Magnetic moments of Cs2LiNi3F12 (C2/m)

The starting structure is that of Cs2LiCr3F12 (R-3m), with Cr replaced by Ni.

Method
VASP relaxed the atoms and the lattice in PBE+U, with PBE PAW potentials (Li_sv, F, Ni_pv, Cs_sv), a 520 eV cutoff, Gaussian smearing of 0.05 eV, U = 6.2 eV on Ni d and 4×4×4 k-points along the computed cell's own vectors. r2SCAN was run once at that geometry, with no U, from the same starting spins. The spins are collinear and spin–orbit coupling is left out, so no moment has an orbital part. An atom's moment is the part within a sphere round it, so the atoms' moments needn't add up to the cell's. In a test, such moments on V to Ni lay typically 0.2 to 0.4 μB from measured ordered moments. In a test, a search of spin orders like the one below ended with antiparallel spins for three in four known antiferromagnets, and with parallel ones for seven in eight ferromagnets.

Computing times, on virtual CPUs of a shared Intel Xeon server
Method | k-points | Work | Runs | Total CPU time
PBE+U (VASP) | 4×4×4 | 1 cell of 18 atoms, relaxed | 13 | 14 h
r2SCAN (VASP) | 4×4×4 | 1 cell of 18 atoms, fixed geometry | 1 | 2.8 h
A total includes any relaxation, mostly from another method's geometry, and further runs for band edges, spin states, other properties or references, whose cells and meshes can differ.

The relaxed crystal lies within 0.1 Å of the higher symmetry R-3m. In a test of crystals so near a higher symmetry, about one in twenty had stopped over 1 meV per atom short of its minimum. The PBE+U formation energy is against the pure elements, each relaxed by the same method but with no U on Ni. It includes the fitted corrections of Wang et al. (2021) that the Materials Project uses: −0.462 eV for each F and −2.541 eV for each Ni. In a test on known compounds, such values lay typically 0.05 eV per atom from measured enthalpies, and over 0.18 in one case of ten. It doesn't show whether the crystal is stable against other compounds.

Structure
The crystal is monoclinic (C2/m). Its 18-atom cell in extended XYZ format, in Å:
18
Lattice="3.6478 2.1 5.7388 -3.6655 2.1163 5.7442 0.0052 -4.2091 5.7388" pbc="T T T"
Li 0 0 0
F 2.223 1.287 8.972
F -2.182 -1.238 12.6
F -0.003 -2.568 8.972
F -0.019 2.508 12.6
F 2.168 -1.252 12.599
F -2.247 1.297 8.969
F -2.236 -1.279 8.25
F 2.169 1.245 4.622
F -0.01 2.576 8.25
F 0.006 -2.501 4.622
F -2.181 1.259 4.623
F 2.235 -1.29 8.253
Ni 1.824 1.05 2.869
Ni 0.003 -2.105 2.869
Ni -1.833 1.058 2.872
Cs -0.006 0.004 6.448
Cs -0.006 0.004 10.774

Spin moments in μB, in the same order of atoms:
PBE+U: 0.00 0.00 −0.07 0.00 −0.07 0.06 0.02 0.00 −0.07 0.00 −0.07 0.06 0.02 1.08 1.08 −1.04 0.00 0.00
r2SCAN: 0.00 0.00 −0.04 0.00 −0.04 0.04 0.06 0.00 −0.04 0.00 −0.04 0.04 0.06 0.92 0.92 −0.87 0.00 0.00

Results
Net spin moment of the 18-atom cell: PBE+U gives 1.00 μB, r2SCAN gives 1.00 μB
Formation energy: PBE+U gives −2.383 eV/atom
Volume: PBE+U gives 14.73 Å³ per atom

In PBE+U the state given has antiparallel spins that don't cancel, and a gap at the computed k-points. Its spins started with sizes of 1 μB on Ni. The crystal was first relaxed from a start with parallel spins, and one other pattern of signs was then tried at that geometry. That lay 4 meV per atom of Ni below the first state, so it was relaxed in its turn and is the one given. The first had parallel spins, with a net moment of 3.00 μB for this cell. So small a difference leaves the true order open. The same was done from high starting moments on Ni, which ended 2 meV per atom higher, with up to 2.3 μB on Ni. The relaxation kept the symmetry of the atoms and their starting spins. Any distortions of under 0.02 Å were then averaged out. The crystal started in the space group R-3m and ended in C2/m. That change may belong to this one state at 0 K, and need not be seen in a sample.